Crystal record: CsPbClI2 (Pmmm)

This crystal was derived from CsSnClI2 (P21/m; itself made from CsPbI2Br by substitution) by replacing Sn by Pb.

We optimised the atoms and lattice with plane-wave PBE in GPAW, keeping the symmetry. We then ran the hybrid PBEsol0 (PySCF) and r2SCAN (VASP) on the result. For comparison we relaxed it with the machine-learned potential PET-OMAD-S.

Computing times, on virtual CPUs of a shared server
Method | k-points | One run
PBE (GPAW) | 6×5×3 | 2.5 min on 2 CPUs
r2SCAN (VASP) | 6×5×3 | not given
PBEsol0 (PySCF) | 3×3×2 | not given
PET-OMAD-S | n/a | under 1 s on 1 CPU
One run is the wall time to compute the 5-atom cell from scratch, at fixed geometry with those k-points, plus any analysis of its bands, orbitals and charges, which differs between methods.

A machine-learned potential finds that this structure, once disturbed, distorts and gains at least 15 meV per atom. The PBEsol0 k-mesh misses a band edge, which was reached by a step of 0.28 eV along the PBE bands. Spin-orbit coupling is left out of the properties listed below, though the crystal holds I and Pb. The formation energy's elemental references include the I2 molecule. In PBE, the valence edge lies off the points of symmetry and was only roughly located, which at times puts the hole mass 10% or more off.

The crystal is orthorhombic (Pmmm). Its primitive cell in extended XYZ format, in Å:
5
Lattice="0 0 4.6995 5.6474 0 0 0 8.584 0" pbc="T T T"
Cl 2.824 0 2.35
Pb 0 0 2.35
I 0 2.31 0
I 0 6.274 0
Cs 2.824 4.292 2.35

Pb has 2 Cl at 2.82 and 4 I at 3.30 Å.

At 0 K, local-orbital PBE in the program CP2K finds it unstable, with imaginary vibration at the zone centre (down to 34i cm⁻¹).

Property | Method and value
Band gap (eV) | PBE gives 2.37, PBEsol0 gives 3.71, r2SCAN gives 2.78
Formation energy (eV/atom) | PBE gives −1.264, PET-OMAD-S gives −1.246
Volume per atom (Å³) | PBE gives 45.56, PET-OMAD-S gives 42.07
Bulk modulus (GPa) | PET-OMAD-S gives 17
Harmonic-mean electron mass (m_e) | PBE gives 0.786
Harmonic-mean hole mass (m_e) | PBE gives 0.53
Shear modulus (GPa) | PET-OMAD-S gives 5

In PBE the gap is nearly direct; the valence edge is mainly I p and Pb s; the conduction edge is mainly Pb p.